Relaxed structures: InBi

Films of InBi with (110) faces were cut to different thicknesses. Each has the bulk's composition, and bare surfaces. The in-plane lattice was held at the bulk's, and all atoms relaxed.

InBi (F-43m), relaxed in PBE (Quantum ESPRESSO):
{"group": "F-43m", "cell": {"a": 6.854}, "sites": [["Bi", "4c", 0.25, 0.25, 0.25], ["In", "4a", 0, 0, 0]]}

The (110) surface of InBi (F-43m), 4.8 Å film, relaxed in PBE (Quantum ESPRESSO):
4
Lattice="6.8536 0 0 0 4.8462 0 0 0 15.4236" pbc="T T F"
Bi 4.887 0 6.156
In 3.68 2.423 7.358
In 0.254 0 8.066
Bi 1.46 2.423 9.267

The (110) surface of InBi (F-43m), 9.7 Å film, relaxed in PBE (Quantum ESPRESSO):
8
Lattice="6.8536 0 0 0 4.8462 0 0 0 20.2707" pbc="T T F"
Bi 5.144 0 6.168
In 3.761 2.423 7.153
In 6.686 0 8.697
Bi 1.543 2.423 9.085
Bi 4.969 0 11.185
In 3.259 2.423 11.574
In 0.334 0 13.118
Bi 1.717 2.423 14.102

The (110) surface of InBi (F-43m), 14.5 Å film, relaxed in PBE (Quantum ESPRESSO):
12
Lattice="6.8536 0 0 0 4.8462 0 0 0 25.1178" pbc="T T F"
Bi 5.203 0 6.183
In 3.8 2.423 7.135
In 6.71 0 8.731
Bi 1.569 2.423 9.05
Bi 5.069 0 11.244
In 3.349 2.423 11.458
In 6.776 0 13.66
Bi 1.643 2.423 13.874
Bi 4.995 0 16.067
In 3.283 2.423 16.386
In 0.373 0 17.983
Bi 1.777 2.423 18.934

The (110) surface of InBi (F-43m), 19.4 Å film, relaxed in PBE (Quantum ESPRESSO):
16
Lattice="6.8536 0 0 0 4.8462 0 0 0 29.9649" pbc="T T F"
Bi 5.237 0 6.197
In 3.824 2.423 7.128
In 6.72 0 8.759
Bi 1.585 2.423 9.03
Bi 5.09 0 11.272
In 3.367 2.423 11.427
In 6.794 0 13.695
Bi 1.652 2.423 13.836
Bi 5.078 0 16.129
In 3.367 2.423 16.27
In 6.793 0 18.538
Bi 1.663 2.423 18.693
Bi 5.012 0 20.935
In 3.293 2.423 21.206
In 0.397 0 22.837
Bi 1.81 2.423 23.768
